Relaxed structures: MoSi5C6

One point defect at a time was put into MoSi5C6: Si vacancy (site 1 of 5); Si vacancy (site 3 of 5); Si vacancy (site 4 of 5). The perfect cell has 48 atoms. Its lattice was held, and the atoms relaxed.

MoSi5C6 (P3m1), relaxed in r2SCAN:
{"group": "P3m1", "cell": {"a": 3.09, "c": 15.614}, "sites": [["C", "1a", 0, 0, 0.3832], ["C", "1a", 0, 0, 0.8665], ["C", "1b", "1/3", "2/3", 0.0277], ["C", "1b", "1/3", "2/3", 0.7057], ["C", "1c", "2/3", "1/3", 0.2225], ["C", "1c", "2/3", "1/3", 0.5447], ["Mo", "1b", "1/3", "2/3", 0.1633], ["Si", "1a", 0, 0, 0.5052], ["Si", "1a", 0, 0, 0.9892], ["Si", "1b", "1/3", "2/3", 0.8276], ["Si", "1c", "2/3", "1/3", 0.3441], ["Si", "1c", "2/3", "1/3", 0.6665]]}

MoSi5C6 (P3m1), relaxed in PBEsol:
{"group": "P3m1", "cell": {"a": 3.085, "c": 15.601}, "sites": [["C", "1a", 0, 0, 0.1332], ["C", "1a", 0, 0, 0.617], ["C", "1b", "1/3", "2/3", 0.2941], ["C", "1b", "1/3", "2/3", 0.9716], ["C", "1c", "2/3", "1/3", 0.4553], ["C", "1c", "2/3", "1/3", 0.7779], ["Mo", "1b", "1/3", "2/3", 0.8372], ["Si", "1a", 0, 0, 0.0106], ["Si", "1a", 0, 0, 0.495], ["Si", "1b", "1/3", "2/3", 0.1722], ["Si", "1c", "2/3", "1/3", 0.3335], ["Si", "1c", "2/3", "1/3", 0.6562]]}

A neutral Si vacancy (site 1 of 5) in MoSi5C6 (P3m1), 48-atom cell, relaxed in r2SCAN:
{"group": "P3m1", "cell": {"a": 6.179, "c": 15.614}, "sites": [["C", "1a", 0, 0, 0.0214], ["C", "1a", 0, 0, 0.6999], ["C", "1b", "1/3", "2/3", 0.3823], ["C", "1b", "1/3", "2/3", 0.8665], ["C", "1c", "2/3", "1/3", 0.2225], ["C", "1c", "2/3", "1/3", 0.5442], ["C", "3d", 0.0012, 0.5006, 0.7034], ["C", "3d", 0.0026, 0.5013, 0.0307], ["C", "3d", 0.1653, 0.3306, 0.2234], ["C", "3d", 0.1673, 0.3346, 0.5434], ["C", "3d", 0.3336, 0.1668, 0.383], ["C", "3d", 0.3987, 0.1993, 0.8724], ["Mo", "1a", 0, 0, 0.1626], ["Mo", "3d", 0.0018, 0.5009, 0.1648], ["Si", "1b", "1/3", "2/3", 0.5047], ["Si", "1b", "1/3", "2/3", 0.9904], ["Si", "1c", "2/3", "1/3", 0.3446], ["Si", "1c", "2/3", "1/3", 0.6655], ["Si", "3d", 0.0078, 0.5039, 0.8219], ["Si", "3d", 0.1634, 0.3268, 0.6661], ["Si", "3d", 0.1665, 0.333, 0.3448], ["Si", "3d", 0.3327, 0.1663, 0.5052], ["Si", "3d", 0.3384, 0.1692, 0.9916]]}

A neutral Si vacancy (site 1 of 5) in MoSi5C6 (P3m1), 48-atom cell, relaxed in PBEsol:
{"group": "P3m1", "cell": {"a": 6.169, "c": 15.601}, "sites": [["C", "1a", 0, 0, 0.0228], ["C", "1a", 0, 0, 0.7006], ["C", "1b", "1/3", "2/3", 0.3822], ["C", "1b", "1/3", "2/3", 0.8668], ["C", "1c", "2/3", "1/3", 0.222], ["C", "1c", "2/3", "1/3", 0.5441], ["C", "3d", 0.0013, 0.5007, 0.7033], ["C", "3d", 0.0027, 0.5013, 0.0314], ["C", "3d", 0.1652, 0.3304, 0.2231], ["C", "3d", 0.1672, 0.3344, 0.5435], ["C", "3d", 0.3337, 0.1668, 0.3829], ["C", "3d", 0.3971, 0.1986, 0.8726], ["Mo", "1a", 0, 0, 0.1621], ["Mo", "3d", 0.0022, 0.5011, 0.1644], ["Si", "1b", "1/3", "2/3", 0.5045], ["Si", "1b", "1/3", "2/3", 0.9906], ["Si", "1c", "2/3", "1/3", 0.3442], ["Si", "1c", "2/3", "1/3", 0.6654], ["Si", "3d", 0.008, 0.504, 0.822], ["Si", "3d", 0.1637, 0.3274, 0.666], ["Si", "3d", 0.1665, 0.3329, 0.3445], ["Si", "3d", 0.3328, 0.1664, 0.505], ["Si", "3d", 0.3383, 0.1691, 0.9919]]}

A neutral Si vacancy (site 3 of 5) in MoSi5C6 (P3m1), 48-atom cell, relaxed in r2SCAN:
{"group": "P3m1", "cell": {"a": 6.179, "c": 15.614}, "sites": [["C", "1a", 0, 0, 0.2237], ["C", "1a", 0, 0, 0.5374], ["C", "1b", "1/3", "2/3", 0.0271], ["C", "1b", "1/3", "2/3", 0.7044], ["C", "1c", "2/3", "1/3", 0.382], ["C", "1c", "2/3", "1/3", 0.8741], ["C", "3d", 0.0003, 0.5002, 0.2219], ["C", "3d", 0.0007, 0.5003, 0.5424], ["C", "3d", 0.1668, 0.3336, 0.8657], ["C", "3d", 0.1676, 0.3352, 0.3818], ["C", "3d", 0.3308, 0.1654, 0.0287], ["C", "3d", 0.3943, 0.1972, 0.7115], ["Mo", "1b", "1/3", "2/3", 0.1627], ["Mo", "3d", 0.3314, 0.1657, 0.1638], ["Si", "1a", 0, 0, 0.3459], ["Si", "1b", "1/3", "2/3", 0.8266], ["Si", "1c", "2/3", "1/3", 0.5038], ["Si", "1c", "2/3", "1/3", 0.994], ["Si", "3d", 0.001, 0.5005, 0.3437], ["Si", "3d", 0.0064, 0.5032, 0.6612], ["Si", "3d", 0.1638, 0.3277, 0.5049], ["Si", "3d", 0.1666, 0.3332, 0.9895], ["Si", "3d", 0.3379, 0.169, 0.8304]]}

A neutral Si vacancy (site 3 of 5) in MoSi5C6 (P3m1), 48-atom cell, relaxed in PBEsol:
{"group": "P3m1", "cell": {"a": 6.169, "c": 15.601}, "sites": [["C", "1a", 0, 0, 0.3818], ["C", "1a", 0, 0, 0.8746], ["C", "1b", "1/3", "2/3", 0.2234], ["C", "1b", "1/3", "2/3", 0.5376], ["C", "1c", "2/3", "1/3", 0.0278], ["C", "1c", "2/3", "1/3", 0.7047], ["C", "3d", 0.1369, 0.2737, 0.7116], ["C", "3d", 0.1681, 0.3362, 0.0294], ["C", "3d", 0.3339, 0.167, 0.2214], ["C", "3d", 0.3341, 0.167, 0.5422], ["C", "3d", 0.5002, 0.0003, 0.8662], ["C", "3d", 0.5009, 0.0018, 0.3817], ["Mo", "1c", "2/3", "1/3", 0.1621], ["Mo", "3d", 0.1676, 0.3353, 0.1634], ["Si", "1a", 0, 0, 0.5036], ["Si", "1a", 0, 0, 0.9946], ["Si", "1b", "1/3", "2/3", 0.3457], ["Si", "1c", "2/3", "1/3", 0.8268], ["Si", "3d", 0.0001, 0.5, 0.9897], ["Si", "3d", 0.005, 0.5025, 0.5046], ["Si", "3d", 0.1643, 0.3287, 0.8304], ["Si", "3d", 0.3342, 0.1671, 0.3434], ["Si", "3d", 0.3399, 0.17, 0.6612]]}

A neutral Si vacancy (site 4 of 5) in MoSi5C6 (P3m1), 48-atom cell, relaxed in r2SCAN:
{"group": "P3m1", "cell": {"a": 6.179, "c": 15.614}, "sites": [["C", "1a", 0, 0, 0.3757], ["C", "1a", 0, 0, 0.8662], ["C", "1b", "1/3", "2/3", 0.2215], ["C", "1b", "1/3", "2/3", 0.5439], ["C", "1c", "2/3", "1/3", 0.028], ["C", "1c", "2/3", "1/3", 0.7114], ["C", "3d", 0.0009, 0.5005, 0.3813], ["C", "3d", 0.0012, 0.5006, 0.8675], ["C", "3d", 0.1663, 0.3327, 0.0277], ["C", "3d", 0.1669, 0.3339, 0.7055], ["C", "3d", 0.3312, 0.1656, 0.2213], ["C", "3d", 0.3796, 0.1898, 0.5492], ["Mo", "1c", "2/3", "1/3", 0.163], ["Mo", "3d", 0.1673, 0.3345, 0.1624], ["Si", "1a", 0, 0, 0.9886], ["Si", "1b", "1/3", "2/3", 0.3428], ["Si", "1b", "1/3", "2/3", 0.6657], ["Si", "1c", "2/3", "1/3", 0.8305], ["Si", "3d", 0.0007, 0.5004, 0.9895], ["Si", "3d", 0.0054, 0.5027, 0.5018], ["Si", "3d", 0.167, 0.3339, 0.8276], ["Si", "3d", 0.3283, 0.1642, 0.3457], ["Si", "3d", 0.3362, 0.1681, 0.6678]]}

A neutral Si vacancy (site 4 of 5) in MoSi5C6 (P3m1), 48-atom cell, relaxed in PBEsol:
{"group": "P3m1", "cell": {"a": 6.169, "c": 15.601}, "sites": [["C", "1a", 0, 0, 0.3766], ["C", "1a", 0, 0, 0.8665], ["C", "1b", "1/3", "2/3", 0.2208], ["C", "1b", "1/3", "2/3", 0.5439], ["C", "1c", "2/3", "1/3", 0.0288], ["C", "1c", "2/3", "1/3", 0.7115], ["C", "3d", 0.0011, 0.5005, 0.3809], ["C", "3d", 0.0013, 0.5006, 0.8679], ["C", "3d", 0.1663, 0.3326, 0.0284], ["C", "3d", 0.1669, 0.3339, 0.7057], ["C", "3d", 0.3305, 0.1652, 0.2212], ["C", "3d", 0.3781, 0.1891, 0.5489], ["Mo", "1c", "2/3", "1/3", 0.1629], ["Mo", "3d", 0.1671, 0.3342, 0.1619], ["Si", "1a", 0, 0, 0.9888], ["Si", "1b", "1/3", "2/3", 0.3422], ["Si", "1b", "1/3", "2/3", 0.6657], ["Si", "1c", "2/3", "1/3", 0.8308], ["Si", "3d", 0.0006, 0.5003, 0.9899], ["Si", "3d", 0.0056, 0.5028, 0.5014], ["Si", "3d", 0.167, 0.3339, 0.8277], ["Si", "3d", 0.3287, 0.1644, 0.3455], ["Si", "3d", 0.3362, 0.1681, 0.6677]]}
